Relaxed structures: MgPd2Au5

One point defect at a time was put into MgPd2Au5: Pd vacancy; Mg-on-Pd antisite; Au-on-Pd antisite. The perfect cell has 32 atoms. Its lattice was held, and the atoms relaxed.

MgPd2Au5 (Pbam), relaxed in r2SCAN:
{"group": "Pbam", "cell": {"a": 5.74, "b": 11.482, "c": 4.048}, "sites": [["Au", "2c", 0, 0.5, 0], ["Au", "4g", 0.0023, 0.2452, 0], ["Au", "4h", 0.2475, 0.877, 0.5], ["Mg", "2a", 0, 0, 0], ["Pd", "4h", 0.2497, 0.6231, 0.5]]}

MgPd2Au5 (Pbam), relaxed in PBEsol:
{"group": "Pbam", "cell": {"a": 5.697, "b": 11.394, "c": 4.006}, "sites": [["Au", "2c", 0, 0.5, 0], ["Au", "4g", 0, 0.2463, 0], ["Au", "4h", 0.2496, 0.8763, 0.5], ["Mg", "2a", 0, 0, 0], ["Pd", "4h", 0.2493, 0.1235, 0.5]]}

MgPd2Au5 (Pbam), relaxed in r2SCAN+D3(BJ):
{"group": "Pbam", "cell": {"a": 5.706, "b": 11.413, "c": 4.019}, "sites": [["Au", "2c", 0, 0.5, 0], ["Au", "4g", 0.0021, 0.2452, 0], ["Au", "4h", 0.2476, 0.8771, 0.5], ["Mg", "2a", 0, 0, 0], ["Pd", "4h", 0.25, 0.1231, 0.5]]}

A neutral Pd vacancy in MgPd2Au5 (Pbam), 32-atom cell, relaxed in r2SCAN:
31
Lattice="-5.7403 0 -4.0477 5.7403 0 -4.0477 0 -11.4825 0" pbc="T T T"
Mg 0.018 -11.462 -8.072
Au 0.006 -8.685 -8.069
Au -1.427 -10.056 -6.072
Pd -1.441 -7.172 -6.072
Au 1.426 -7.177 -6.072
Au -1.44 -4.336 -6.072
Pd 1.441 -4.331 -6.072
Pd -1.391 -1.394 -6.072
Au 1.445 -1.369 -6.072
Mg 0.018 -11.462 -4.072
Au 2.867 -11.472 -4.064
Au 0.006 -8.685 -4.074
Au 2.846 -8.592 -4.077
Mg 2.865 -5.752 -4.051
Au -2.866 -2.921 -4.052
Au -2.873 -11.472 -4.031
Au -2.894 -8.592 -4.018
Mg -2.875 -5.752 -4.045
Au -0.001 -5.746 -4.044
Au 2.874 -2.921 -4.043
Au -5.731 -2.805 -4.046
Au 0.009 -2.805 -4.049
Au -1.449 -10.059 -2.024
Pd 1.417 -10.071 -2.024
Pd -1.469 -7.155 -2.024
Au 1.432 -7.176 -2.024
Au -1.438 -4.32 -2.024
Pd 1.444 -4.335 -2.024
Pd -1.431 -1.393 -2.024
Au 1.441 -1.405 -2.024
Au -0.001 -5.746 -0.004

A neutral Pd vacancy in MgPd2Au5 (Pbam), 32-atom cell, relaxed in PBEsol:
31
Lattice="-5.6973 0 -4.0056 5.6973 0 -4.0056 0 -11.3937 0" pbc="T T T"
Mg 0.027 -11.368 -7.978
Au -0.016 -8.6 -7.989
Au -1.438 -9.969 -6.008
Pd -1.442 -7.118 -6.008
Au 1.398 -7.13 -6.008
Au -1.416 -4.293 -6.008
Pd 1.436 -4.294 -6.008
Pd -1.376 -1.392 -6.008
Au 1.453 -1.381 -6.008
Au -2.844 -11.387 -3.99
Mg 0.027 -11.368 -4.039
Au 2.853 -11.387 -4.021
Au -0.016 -8.6 -4.028
Au -2.892 -8.538 -3.975
Au 2.805 -8.538 -4.036
Mg -2.855 -5.708 -4.003
Au -0.003 -5.701 -4.002
Mg 2.842 -5.708 -4.008
Au -2.829 -2.887 -4.01
Au 2.869 -2.887 -4.001
Au -5.673 -2.795 -4.004
Au 0.024 -2.795 -4.007
Au -1.449 -9.976 -2.003
Pd 1.399 -9.989 -2.003
Pd -1.466 -7.104 -2.003
Au 1.405 -7.127 -2.003
Au -1.415 -4.279 -2.003
Pd 1.439 -4.295 -2.003
Pd -1.405 -1.386 -2.003
Au 1.444 -1.399 -2.003
Au -0.003 -5.701 -0.004

A neutral Pd vacancy in MgPd2Au5 (Pbam), 32-atom cell, relaxed in r2SCAN+D3(BJ):
31
Lattice="-5.7056 0 -4.0192 5.7056 0 -4.0192 0 -11.4133 0" pbc="T T T"
Mg 0.016 -11.393 -8.014
Au 0.011 -8.637 -8.007
Au -1.414 -10 -6.029
Pd -1.434 -7.128 -6.029
Au 1.419 -7.135 -6.029
Au -1.431 -4.31 -6.029
Pd 1.434 -4.305 -6.029
Pd -1.39 -1.387 -6.029
Au 1.431 -1.353 -6.029
Au 0.011 -8.637 -4.051
Au -2.862 -11.399 -3.999
Mg 0.016 -11.393 -4.043
Au 2.844 -11.399 -4.039
Au -2.874 -8.54 -3.989
Au 2.832 -8.54 -4.05
Mg -2.856 -5.717 -4.016
Au 0 -5.713 -4.016
Mg 2.849 -5.717 -4.022
Au -2.849 -2.902 -4.022
Au 2.856 -2.902 -4.017
Au -5.697 -2.788 -4.017
Au 0.009 -2.788 -4.022
Au -1.441 -9.998 -2.01
Pd 1.408 -10.01 -2.01
Pd -1.456 -7.112 -2.01
Au 1.424 -7.134 -2.01
Au -1.428 -4.295 -2.01
Pd 1.437 -4.31 -2.01
Pd -1.422 -1.384 -2.01
Au 1.43 -1.396 -2.01
Au 0 -5.713 -0.003

A neutral Mg-on-Pd antisite in MgPd2Au5 (Pbam), 32-atom cell, relaxed in r2SCAN:
32
Lattice="-5.7403 0 -4.0477 5.7403 0 -4.0477 0 -11.4825 0" pbc="T T T"
Au -1.326 -10.116 -6.072
Mg 1.55 -9.949 -6.072
Pd -1.383 -7.171 -6.072
Au 1.477 -7.106 -6.072
Au -1.463 -4.342 -6.072
Pd 1.416 -4.297 -6.072
Pd -1.446 -1.427 -6.072
Au 1.352 -1.326 -6.072
Au -2.913 -11.477 -4.058
Au 0.063 -8.68 -4.056
Au -2.815 -8.563 -4.071
Mg -2.862 -5.733 -4.057
Au 2.832 -2.917 -4.052
Au 5.706 -2.839 -4.05
Au 2.828 -11.477 -4.037
Au -5.677 -8.68 -4.039
Au 2.925 -8.563 -4.024
Au 0.005 -5.742 -4.038
Mg 2.879 -5.733 -4.039
Au -2.908 -2.917 -4.044
Au -0.034 -2.839 -4.045
Mg -0.077 -0.068 -3.956
Pd 1.459 -10.073 -2.024
Au -1.398 -10.05 -2.024
Pd -1.433 -7.157 -2.024
Au 1.474 -7.149 -2.024
Au -1.472 -4.333 -2.024
Pd 1.428 -4.331 -2.024
Pd -1.508 -1.415 -2.024
Au 1.397 -1.438 -2.024
Mg -0.077 -0.068 -0.091
Au 0.005 -5.742 -0.01

A neutral Mg-on-Pd antisite in MgPd2Au5 (Pbam), 32-atom cell, relaxed in PBEsol:
32
Lattice="-5.6973 0 -4.0056 5.6973 0 -4.0056 0 -11.3937 0" pbc="T T T"
Au -1.346 -10.024 -6.008
Mg 1.522 -9.879 -6.008
Pd -1.381 -7.116 -6.008
Au 1.45 -7.06 -6.008
Au -1.438 -4.298 -6.008
Pd 1.414 -4.262 -6.008
Pd -1.425 -1.417 -6.008
Au 1.362 -1.344 -6.008
Au -2.886 -11.392 -4.016
Au 2.811 -11.392 -3.995
Au -5.654 -8.598 -4
Au 0.043 -8.598 -4.011
Au -2.809 -8.503 -4.029
Au 2.888 -8.503 -3.982
Mg -2.841 -5.689 -4.014
Au 0.005 -5.696 -3.997
Mg 2.856 -5.689 -3.997
Au -2.87 -2.887 -4.004
Au 2.827 -2.887 -4.007
Au -0.019 -2.826 -4.002
Au 5.679 -2.826 -4.009
Mg -0.072 -0.064 -3.921
Au -1.399 -9.968 -2.003
Pd 1.441 -9.991 -2.003
Pd -1.429 -7.104 -2.003
Au 1.445 -7.101 -2.003
Au -1.447 -4.292 -2.003
Pd 1.423 -4.293 -2.003
Pd -1.485 -1.411 -2.003
Au 1.402 -1.432 -2.003
Mg -0.072 -0.064 -0.085
Au 0.005 -5.696 -0.009

A neutral Mg-on-Pd antisite in MgPd2Au5 (Pbam), 32-atom cell, relaxed in r2SCAN+D3(BJ):
32
Lattice="-5.7056 0 -4.0192 5.7056 0 -4.0192 0 -11.4133 0" pbc="T T T"
Au -1.319 -10.056 -6.029
Mg 1.537 -9.894 -6.029
Pd -1.378 -7.128 -6.029
Au 1.469 -7.066 -6.029
Au -1.456 -4.316 -6.029
Pd 1.408 -4.272 -6.029
Pd -1.439 -1.418 -6.029
Au 1.344 -1.318 -6.029
Au -2.895 -11.406 -4.028
Au 2.81 -11.406 -4.01
Au -5.643 -8.628 -4.009
Au 0.063 -8.628 -4.03
Au -2.798 -8.512 -4.04
Au 2.907 -8.512 -3.998
Mg -2.844 -5.699 -4.027
Au 0.006 -5.708 -4.01
Mg 2.861 -5.699 -4.011
Au -2.89 -2.899 -4.015
Au 2.815 -2.899 -4.024
Au -0.034 -2.821 -4.017
Au 5.672 -2.821 -4.021
Mg -0.075 -0.065 -3.932
Au -1.391 -9.99 -2.01
Pd 1.449 -10.012 -2.01
Pd -1.422 -7.114 -2.01
Au 1.465 -7.106 -2.01
Au -1.463 -4.308 -2.01
Pd 1.42 -4.304 -2.01
Pd -1.496 -1.407 -2.01
Au 1.387 -1.427 -2.01
Mg -0.075 -0.065 -0.087
Au 0.006 -5.708 -0.009

A neutral Au-on-Pd antisite in MgPd2Au5 (Pbam), 32-atom cell, relaxed in r2SCAN:
32
Lattice="-5.7403 0 -4.0477 5.7403 0 -4.0477 0 -11.4825 0" pbc="T T T"
Au -1.427 -10.071 -6.072
Au 1.432 -10.073 -6.072
Pd -1.421 -7.154 -6.072
Au 1.462 -7.123 -6.072
Au -1.455 -4.331 -6.072
Pd 1.43 -4.318 -6.072
Pd -1.438 -1.417 -6.072
Au 1.409 -1.431 -6.072
Au -2.843 -8.544 -4.06
Mg -2.866 -5.734 -4.05
Au -2.863 -0.016 -4.061
Au 0.016 -8.649 -4.034
Au 2.897 -8.544 -4.036
Au 0.001 -5.734 -4.046
Mg 2.874 -5.734 -4.045
Au -2.888 -2.927 -4.05
Au 2.853 -2.927 -4.045
Au -0.022 -2.825 -4.046
Au 5.718 -2.825 -4.05
Mg -0.019 -0.022 -4.017
Au 2.877 -0.016 -4.034
Au -1.399 -10.073 -2.024
Pd 1.445 -10.07 -2.024
Pd -1.428 -7.154 -2.024
Au 1.459 -7.141 -2.024
Au -1.457 -4.332 -2.024
Pd 1.432 -4.323 -2.024
Pd -1.449 -1.423 -2.024
Au 1.411 -1.419 -2.024
Au 0.016 -8.649 -0.014
Au 0.001 -5.734 -0.002
Mg -0.019 -0.022 -0.031

A neutral Au-on-Pd antisite in MgPd2Au5 (Pbam), 32-atom cell, relaxed in PBEsol:
32
Lattice="-5.6973 0 -4.0056 5.6973 0 -4.0056 0 -11.3937 0" pbc="T T T"
Au -1.426 -9.987 -6.008
Au 1.418 -9.99 -6.008
Pd -1.416 -7.102 -6.008
Au 1.437 -7.078 -6.008
Au -1.431 -4.29 -6.008
Pd 1.425 -4.282 -6.008
Pd -1.422 -1.411 -6.008
Au 1.411 -1.426 -6.008
Au 0.004 -8.573 -3.993
Au -2.834 -8.49 -4.018
Au 2.863 -8.49 -3.993
Mg -2.845 -5.691 -4.008
Au 0.001 -5.69 -4.003
Mg 2.852 -5.691 -4.003
Au -2.853 -2.893 -4.008
Au 2.844 -2.893 -4.003
Au -0.008 -2.814 -4.004
Au 5.689 -2.814 -4.008
Au -2.844 -0.014 -4.018
Mg -0.017 -0.021 -3.977
Au 2.854 -0.014 -3.993
Au -1.403 -9.987 -2.003
Pd 1.428 -9.987 -2.003
Pd -1.424 -7.103 -2.003
Au 1.435 -7.094 -2.003
Au -1.434 -4.29 -2.003
Pd 1.427 -4.286 -2.003
Pd -1.433 -1.415 -2.003
Au 1.413 -1.416 -2.003
Au 0.004 -8.573 -0.013
Au 0.001 -5.69 -0.002
Mg -0.017 -0.021 -0.029

A neutral Au-on-Pd antisite in MgPd2Au5 (Pbam), 32-atom cell, relaxed in r2SCAN+D3(BJ):
32
Lattice="-5.7056 0 -4.0192 5.7056 0 -4.0192 0 -11.4133 0" pbc="T T T"
Au -1.418 -10.01 -6.029
Au 1.422 -10.013 -6.029
Pd -1.414 -7.11 -6.029
Au 1.452 -7.081 -6.029
Au -1.445 -4.305 -6.029
Pd 1.423 -4.293 -6.029
Pd -1.428 -1.408 -6.029
Au 1.402 -1.422 -6.029
Au 0.015 -8.597 -4.005
Au -2.827 -8.493 -4.031
Au 2.878 -8.493 -4.008
Mg -2.849 -5.7 -4.022
Au 0.001 -5.7 -4.017
Mg 2.857 -5.7 -4.016
Au -2.869 -2.909 -4.022
Au 2.837 -2.909 -4.017
Au -0.02 -2.808 -4.017
Au 5.685 -2.808 -4.021
Au -2.846 -0.015 -4.032
Mg -0.018 -0.021 -3.99
Au 2.859 -0.015 -4.006
Au -1.392 -10.013 -2.01
Pd 1.434 -10.01 -2.01
Pd -1.421 -7.11 -2.01
Au 1.449 -7.097 -2.01
Au -1.448 -4.306 -2.01
Pd 1.425 -4.297 -2.01
Pd -1.438 -1.413 -2.01
Au 1.403 -1.41 -2.01
Au 0.015 -8.597 -0.014
Au 0.001 -5.7 -0.002
Mg -0.018 -0.021 -0.029
